Hexagonal Tm3YCo2Ga6 from first principles

The starting structure is that of Y2RhSi3 (P63/mmc), with the Y on one of its sites replaced by Tm, Rh replaced by Co, and Si replaced by Ga.

Method
VASP relaxed the atoms and the lattice in PBE, with PBE PAW potentials (Co, Ga_d, Y_sv, Tm_3), a 520 eV cutoff, Gaussian smearing of 0.1 eV and 4×4×4 k-points along the computed cell's own vectors. The spins are collinear and spin–orbit coupling is left out, so no moment has an orbital part. An atom's moment is the part within a sphere round it, so the atoms' moments needn't add up to the cell's. In a test, a search of spin orders like the one below ended with antiparallel spins for three in four known antiferromagnets, and with parallel ones for seven in eight ferromagnets.

Computing times, on virtual CPUs of a shared Intel Xeon server
Method | k-points | Work | Runs | Total CPU time
PBE (VASP) | 4×4×4 | 1 cell of 24 atoms, relaxed | 5 | 4.9 h
A total includes any relaxation, mostly from another method's geometry, and further runs for band edges, spin states, other properties or references, whose cells and meshes can differ.

The 4f electrons of Tm are frozen in the core, as in Tm³⁺, so no computed moment includes theirs. By Hund's rules the free ion has 7 μB, from spin and orbit together, and a crystal's field can lower that. The PBE formation energy is against the pure elements, each relaxed by the same method, and has no fitted corrections. In a test on known compounds, such values lay typically 0.05 eV per atom from measured enthalpies, and over 0.18 in one case of ten. It doesn't show whether the crystal is stable against other compounds.

Structure
The crystal is hexagonal (P63/mmc). Its 24-atom cell in POSCAR format:
Tm3YCo2Ga6
1.0
8.7087 0 0
-4.3543 7.5419 0
0 0 6.9293
Co Ga Y Tm
4 12 2 6
Direct
0.6667 0.3333 0.019
0.3333 0.6667 0.981
0.3333 0.6667 0.519
0.6667 0.3333 0.481
0.8261 0.6522 0.0451
0.3478 0.1739 0.0451
0.8261 0.1739 0.0451
0.1739 0.3478 0.9549
0.6522 0.8261 0.9549
0.1739 0.8261 0.9549
0.1739 0.3478 0.5451
0.6522 0.8261 0.5451
0.1739 0.8261 0.5451
0.8261 0.6522 0.4549
0.3478 0.1739 0.4549
0.8261 0.1739 0.4549
0 0 0.75
0 0 0.25
0.5247 0.0495 0.75
0.9505 0.4753 0.75
0.5247 0.4753 0.75
0.4753 0.9505 0.25
0.0495 0.5247 0.25
0.4753 0.5247 0.25

Spin moments in μB, without the 4f electrons of Tm, in the same order of atoms:
PBE: 0.33 0.33 0.33 0.33 0.00 0.00 0.00 0.00 0.00 0.00 0.00 0.00 0.00 0.00 0.00 0.00 −0.01 −0.01 −0.05 −0.05 −0.05 −0.05 −0.05 −0.05

Results
Net spin moment of the 24-atom cell, without the 4f electrons of Tm: PBE gives 0.85 μB
Formation energy: PBE gives −0.588 eV/atom
Volume: PBE gives 18.96 Å³ per atom

In PBE the state given has parallel spins, and no gap or one of under 0.1 eV. Its spins started with sizes of 2.5 μB on Co. The crystal was first relaxed from a start with parallel spins, and two other patterns of signs were then tried at that geometry. The first state is the one given. The nearest other had antiparallel spins that cancel, and lay within 1 meV per atom of Co of it, above or below. So small a difference leaves the true order open. The relaxation kept the symmetry of the atoms and their starting spins. Any distortions of under 0.02 Å were then averaged out.